Relaxed structures: GaSH

In GaSH, a fraction x of the S atoms was replaced by Te. Every composition used one cell of 12 atoms with 4 of these sites, and the atoms and the lattice relaxed.

GaSH (P1), relaxed in PBEsol+D3(BJ) (GPAW):
12
Lattice="1.7782 3.0794 0.0149 5.3271 -3.0762 0.0162 -3.4568 0.0853 -9.5073" pbc="T T T"
Ga 0.08 0.091 -9.359
Ga 3.633 0.093 -9.343
S -1.702 1.114 -8.255
S 1.851 1.116 -8.24
H -0.123 -0.243 -5.928
H 3.429 -0.241 -5.913
H 0.371 0.305 -5.723
H 3.924 0.307 -5.707
S 3.552 -2.034 -3.396
S 1.777 1.044 -3.396
Ga -0.004 0.014 -2.298
Ga 3.549 0.015 -2.282

GaSH (P1), relaxed in HSE06+D3(BJ) (our DFT code):
12
Lattice="1.7803 3.0828 0.0163 5.3358 -3.081 0.0148 -3.4593 0.0834 -10.0482" pbc="T T T"
Ga 0.083 0.084 -9.957
Ga 3.642 0.085 -9.941
S -1.701 1.108 -8.888
S 1.857 1.109 -8.873
H -0.14 -0.217 -6.237
H 3.418 -0.216 -6.222
H 0.384 0.289 -6.078
H 3.942 0.29 -6.063
S 3.561 -2.039 -3.428
S 1.783 1.043 -3.427
Ga 0 0.012 -2.364
Ga 3.558 0.012 -2.348

GaSH (P1), relaxed in vdW-DF-cx (SIESTA):
12
Lattice="1.8017 3.1185 0.0299 5.3964 -3.1146 0.0186 -3.5222 0.054 -10.4096" pbc="T T T"
Ga 0.087 0.048 -10.34
Ga 3.686 0.05 -10.316
S -1.721 1.08 -9.231
S 1.878 1.082 -9.207
H -0.21 -0.255 -6.43
H 3.39 -0.253 -6.406
H 0.321 0.307 -6.318
H 3.92 0.309 -6.294
S 3.628 -2.065 -3.517
S 1.83 1.052 -3.511
Ga 0.024 0.005 -2.414
Ga 3.623 0.007 -2.39

Ga4TeS3H4 (P1), relaxed in rVV10 (our DFT code):
12
Lattice="1.8952 3.2839 0.0026 5.6345 -3.255 -0.1679 -3.3879 -0.0387 -9.8775" pbc="T T T"
Ga 4.091 0.022 -9.99
Ga 0.392 -0.03 -9.929
S 2.268 1.076 -8.949
Te -1.488 1.054 -8.387
H 0.791 -0.705 -6.372
H 3.399 0.117 -6.224
H 0.946 -0.069 -6.006
H 4.072 0.282 -5.937
S 3.676 -2.115 -3.589
S 1.792 1.161 -3.489
Ga 3.704 0.057 -2.529
Ga -0.06 0.041 -2.423

Ga4TeS3H4 (P1), relaxed in PBEsol+D3(BJ) (GPAW) (doubtful: it relaxed to a cell whose proportions differ from the given one's by over 8%):
12
Lattice="1.8442 3.196 0.0089 5.4598 -3.1547 -0.21 -3.2264 -0.0992 -9.2242" pbc="T T T"
Ga 4.034 -0.034 -9.306
Ga 0.405 -0.067 -9.244
S 2.243 0.999 -8.261
Te -1.385 0.962 -7.661
H 0.932 -0.823 -6.004
H 3.313 0.064 -5.891
H 1.113 -0.167 -5.646
H 3.97 0.277 -5.55
S 3.529 -2.023 -3.513
S 1.692 1.166 -3.412
Ga 3.553 0.09 -2.442
Ga -0.079 0.056 -2.307

Ga4TeS3H4 (P1), relaxed in HSE06+D3(BJ) (our DFT code):
12
Lattice="1.8447 3.1962 0.0048 5.4927 -3.1729 -0.1046 -3.3889 0.0082 -9.8968" pbc="T T T"
Ga 3.902 0.061 -9.975
Ga 0.309 0.006 -9.933
S 2.121 1.089 -8.946
Te -1.543 1.073 -8.452
H 0.617 -0.621 -6.327
H 3.254 0.112 -6.144
H 0.732 0.042 -6.004
H 3.938 0.322 -5.931
S 3.617 -2.079 -3.516
S 1.784 1.109 -3.438
Ga 3.639 0.036 -2.473
Ga -0.034 0.026 -2.409

Ga2TeSH2 (P1), relaxed in rVV10 (our DFT code):
12
Lattice="1.9602 3.3951 0.0067 5.8141 -3.358 -0.0036 -3.7427 0.0826 -9.9135" pbc="T T T"
Ga 0.201 0.075 -9.828
Ga 3.996 0.142 -9.771
S 2.101 1.239 -8.852
Te -1.777 1.209 -8.377
H 0.521 -0.554 -6.253
H 3.14 0.431 -6.296
H 0.797 0.034 -5.877
H 3.798 0.362 -5.941
Te 3.9 -2.235 -3.783
S 1.957 1.142 -3.312
Ga 3.851 0.053 -2.39
Ga 0.062 -0.029 -2.335

Ga2TeSH2 (P1), relaxed in HSE06+D3(BJ) (our DFT code):
12
Lattice="1.9047 3.2998 0.0158 5.6611 -3.2704 0.0026 -3.6624 0.0673 -9.7955" pbc="T T T"
Ga 0.177 0.052 -9.7
Ga 3.869 0.116 -9.659
S 2.021 1.183 -8.738
Te -1.756 1.159 -8.294
H 0.505 -0.57 -6.163
H 3.04 0.359 -6.171
H 3.725 0.345 -5.874
H 0.684 0.075 -5.832
Te 3.802 -2.172 -3.709
S 1.909 1.113 -3.263
Ga 0.068 -0.029 -2.31
Ga 3.75 0.05 -2.332

GaTeH (P1), relaxed in r2SCAN+D3(BJ) (our DFT code):
12
Lattice="2.0361 3.5257 0.0274 6.0996 -3.522 0.0214 -3.9767 0.0752 -10.6796" pbc="T T T"
Te -1.959 1.245 -9.409
Te 2.109 1.246 -9.385
H -0.136 -0.241 -6.628
H 3.932 -0.239 -6.604
H 0.346 0.298 -6.452
H 4.414 0.3 -6.428
Te 4.08 -2.332 -3.668
Te 2.048 1.192 -3.665
Ga 0.007 0.01 -2.428
Ga 4.075 0.012 -2.403
Ga 4.06 0.001 0.022
Ga 8.128 0.002 0.047

GaTeH (P1), relaxed in rVV10 (our DFT code):
12
Lattice="2.0814 3.6032 0.029 6.2279 -3.5952 0.0224 -4.0671 0.0703 -10.3196" pbc="T T T"
Ga 0.073 0.075 -10.23
Ga 4.227 0.079 -10.204
Te -2.014 1.268 -8.957
Te 2.141 1.272 -8.931
H -0.123 -0.26 -6.382
H 4.032 -0.256 -6.356
H 0.357 0.304 -6.257
H 4.512 0.308 -6.231
Te 4.158 -2.378 -3.676
Te 2.085 1.221 -3.673
Ga 0.001 0.012 -2.411
Ga 4.155 0.016 -2.385

GaTeH (P1), relaxed in PBEsol+D3(BJ) (GPAW) (doubtful: it relaxed to a cell whose proportions differ from the given one's by over 8%):
12
Lattice="2.0073 3.4755 0.0266 6.005 -3.467 0.0212 -3.9217 0.0687 -9.5575" pbc="T T T"
Ga 0.072 0.073 -9.413
Ga 4.079 0.077 -9.389
Te -1.94 1.224 -8.14
Te 2.066 1.228 -8.116
H -0.124 -0.269 -5.955
H 3.882 -0.264 -5.931
H 0.339 0.312 -5.75
H 4.345 0.316 -5.726
Te 4.013 -2.292 -3.56
Te 2.014 1.179 -3.557
Ga 0.004 0.012 -2.294
Ga 4.01 0.016 -2.27

GaTeH (P1), relaxed in HSE06+D3(BJ) (our DFT code):
12
Lattice="2.0189 3.4956 0.0302 6.0461 -3.4907 0.0226 -3.9507 0.0661 -10.1161" pbc="T T T"
Ga 0.069 0.067 -10.028
Ga 4.102 0.07 -10.002
Te -1.956 1.225 -8.779
Te 2.076 1.228 -8.753
H -0.136 -0.258 -6.256
H 3.896 -0.256 -6.229
H 0.346 0.298 -6.132
H 4.379 0.301 -6.105
Te 4.041 -2.309 -3.604
Te 2.028 1.184 -3.6
Ga 0.004 0.011 -2.362
Ga 4.036 0.014 -2.335
